Relaxed structures: MgV2O6

One point defect at a time was put into MgV2O6: O vacancy (3-fold site); V vacancy. The perfect cell has 27 atoms. Its lattice was held, and the atoms relaxed.

A neutral O vacancy (3-fold site) in MgV2O6 (C2/m), 27-atom cell, spin-polarized, relaxed in PBE (VASP):
26
Lattice="1.403 0 -6.9525 -5.0356 -5.2064 -0.4469 -5.0356 5.2064 -0.4469" pbc="T T T"
O -5.892 -1.755 -6.834
O -5.892 1.755 -6.834
O -0.907 0 -6.416
V -6.18 0 -6.232
V -1.276 -1.745 -5.833
V -1.276 1.745 -5.833
O -7.709 0 -5.648
O -2.775 -1.725 -5.147
O -2.775 1.725 -5.147
O -5.182 -3.547 -5.013
O -5.182 3.547 -5.013
O -5.101 0 -4.895
Mg -9.322 0 -4.366
Mg -4.43 -1.981 -3.985
Mg -4.43 1.981 -3.985
O -3.468 -3.529 -2.908
O -3.468 3.529 -2.908
O -5.885 -1.746 -2.603
O -5.885 1.746 -2.603
O -0.963 0 -2.413
V -7.434 -1.738 -2.011
V -7.434 1.738 -2.011
O -7.75 0 -1.373
V -2.257 0 -1.395
O -2.866 -1.751 -1.037
O -2.866 1.751 -1.037

A neutral V vacancy in MgV2O6 (C2/m), 27-atom cell, spin-polarized, relaxed in PBE (VASP):
26
Lattice="1.403 0 -6.9525 -5.0356 -5.2064 -0.4469 -5.0356 5.2064 -0.4469" pbc="T T T"
O -5.482 -1.662 -6.581
O -5.482 1.662 -6.581
O -1.338 0 -6.43
V -5.895 0 -6.048
V -1.361 -1.713 -5.933
V -1.361 1.713 -5.933
O -7.487 0 -5.64
O -5.185 -3.681 -5.138
O -2.773 -1.916 -5.119
O -2.773 1.916 -5.119
O -5.185 3.681 -5.138
Mg -9.214 0 -4.696
O -4.968 0 -4.548
Mg -4.534 -2.051 -4.1
Mg -4.534 2.051 -4.1
O -3.615 -3.635 -3.006
O -3.615 3.635 -3.006
O -6.033 -1.904 -2.742
O -2.434 0 -2.674
O -6.033 1.904 -2.742
O -1.272 0 -2.268
V -7.569 -1.662 -2.141
V -7.569 1.662 -2.141
O -7.746 0 -1.385
O -3.104 -2.177 -0.795
O -3.104 2.177 -0.795
